Crystal record: SnTaNbO6 (Cm)

The starting structure is a calculated one, made by putting other elements into a structure from the Materials Project or the Crystallography Open Database and relaxing it with the learned potential PET-OMat.

Our DFT code relaxed the cell in HSE06, with our DFT code's soft PAW datasets, plane waves to 420 eV, Gaussian smearing of 0.02 eV, and energies, forces and stresses corrected to twice the k-points along each axis by r2SCAN's change. A copy was also relaxed with r2SCAN (our DFT code) and the machine-learned potential SevenNet-l3i5.

Computing times, on virtual CPUs of a shared AMD EPYC server
Method | k-points | One run
HSE06 (our DFT code) | 4×4×2 | 63 s on 1 CPU
r2SCAN (our DFT code) | 8×8×4 | 1.8 min on 1 CPU
r2SCAN (our DFT code, second run) | 8×8×4 | 58 s on 1 CPU
OFR2 (VASP) | 8×8×4 | not given
Hartree-Fock (our DFT code) | 4×4×2 | 2.1 min on 1 CPU
SevenNet-l3i5 | n/a | under 1 s on 1 CPU
One run is the wall time to compute the 9-atom cell from scratch, at fixed geometry with those k-points, plus any analysis of its bands, orbitals and charges, which differs between methods. Semilocal runs correct the energies, forces and stresses of HSE06 (our DFT code) and Hartree-Fock (our DFT code) for a coarse k-mesh, and a single run's time leaves them out.

The HSE06 k-mesh is coarse, which can put its gap about 0.05 eV off.

Monoclinic, Cm (No. 8), with a = 9.945 Å, b = 3.836 Å, c = 7.726 Å, β = 113.2°
O 2a (0.031, 0, 0.733), 2a (0.299, 0, 0.460), 2a (0.345, 0, 0.862), 2a (0.694, 0, 0.161), 2a (0.701, 0, 0.589), 2a (0.996, 0, 0.381)
Nb 2a (0.818, 0, 0.397)
Sn 2a (0.989, 0, 0.988)
Ta 2a (0.177, 0, 0.640)

Band gap (eV): HSE06 gives 3.34, r2SCAN gives 2.40
Formation energy (eV/atom): HSE06 gives −2.447, r2SCAN gives −2.580, SevenNet-l3i5 gives −2.363
Volume per atom (Å³): HSE06 gives 15.06, r2SCAN gives 14.87, SevenNet-l3i5 gives 14.99
Harmonic-mean electron mass (m_e): r2SCAN gives 1.046

In HSE06 the gap is indirect. Hartree-Fock typically makes a semiconductor's gap 5.9 eV too wide. Hartree-Fock in our DFT code disagrees on the band gap, giving 10.35 eV.

At 0 K, HSE06 finds it unstable, with imaginary vibration at the zone centre (down to 60i cm⁻¹).